Tetragonal BiNbO4 from first principles

This crystal was derived from LuNbO4 (I41/a; itself a constructed crystal) by replacing Lu by Bi.

HSE06: hybrid DFT (our DFT code), gave the structure
r2SCAN: meta-GGA DFT (our DFT code), relaxed for itself
MACE-MPA-0: machine-learned potential, relaxed for itself

Computing times, on virtual CPUs of a shared AMD EPYC server
Method | k-points | One run
HSE06 (our DFT code) | 7×7×7 | 44 s on 8 CPUs
HSE06 (VASP) | 3×3×3 | not given
r2SCAN (our DFT code) | 7×7×7 | 56 s on 1 CPU
mBEEF (VASP) | 7×7×7 | not given
HISS (our DFT code) | 4×4×4 | 57 s on 2 CPUs
HSE06+BSE (VASP) | 6×6×6 | not given
MACE-MPA-0 | n/a | under 1 s on 1 CPU
One run is the wall time to compute the 12-atom cell from scratch, at fixed geometry with those k-points, plus any analysis of its bands, orbitals and charges, which differs between methods. Semilocal runs correct the energies, forces and stresses of HSE06 (VASP) for a coarse k-mesh, and a single run's time leaves them out. The time of a method with +BSE in its name includes its semilocal bands and screening, but not the run whose gap it borrows.

Spin-orbit coupling is left out of the properties listed below, though the crystal holds Bi.

The crystal is tetragonal (I41/a). Its primitive cell in fractional coordinates:
a, b, c = 6.809, 6.809, 6.809 Å; α, β, γ = 134.09°, 134.09°, 66.95°
O 0.6581 0.5808 0.4126
O 0.0919 0.6692 0.0874
O 0.3308 0.4182 0.4227
O 0.4192 0.8318 0.0773
O 0.1682 0.2456 0.5874
O 0.5818 0.0044 0.9126
O 0.9956 0.9081 0.5773
O 0.7544 0.3419 0.9227
Nb 0.25 0.75 0.5
Nb 0.5 0.5 0
Bi 0.75 0.25 0.5
Bi 0 0 0

Nb has 4 O at 1.86 Å; Bi has 8 O at 2.43 to 2.46 Å.

Property | HSE06 | r2SCAN | MACE-MPA-0
Band gap (eV) | 4.12 | 3.24 | n/a
Formation energy (eV/atom) | −2.109 | −2.280 | −2.233
Volume per atom (Å³) | 13.35 | 13.39 | 13.77
Harmonic-mean electron mass (m_e) | n/a | 1.013 | n/a
Harmonic-mean hole mass (m_e) | n/a | 1.26 | n/a
Highest TO phonon at Γ (cm⁻¹) | n/a | n/a | 722

In HSE06 the gap is indirect. mBJ in the program VASP has no result, as it failed a test of convergence. Excitons were added by the Bethe-Salpeter equation (HSE06+BSE, in VASP), on PBEsol bands moved rigidly to the gap of HSE06. In tests, such excitons' binding energies lay up to 35% above those of published calculations. The ions are held still. In a polar crystal their screening weakens the real binding, at times severalfold if it is well under 1 eV. The equation's k-mesh and limited bands can put its refractive index 5% off, or 10% near the absorption edge. HSE06's gap is often 1 to 3 eV too narrow in a wide-gap crystal, and about 1 eV in a thin film, which puts the excitons too low by as much, and an index up to 15% too high. In HSE06+BSE, the lowest direct exciton's binding energy is 0.33 eV, the lowest bright exciton's energy is 4.01 eV and the mean refractive index at 589 nm is 2.61. The binding energy counts from the smallest direct gap, and that exciton is bright.

A sample of this composition has been made, with a cell that fits P-1 (Muktha et al., 2006).

At 0 K, PBEsol in our DFT code finds it unstable against strain.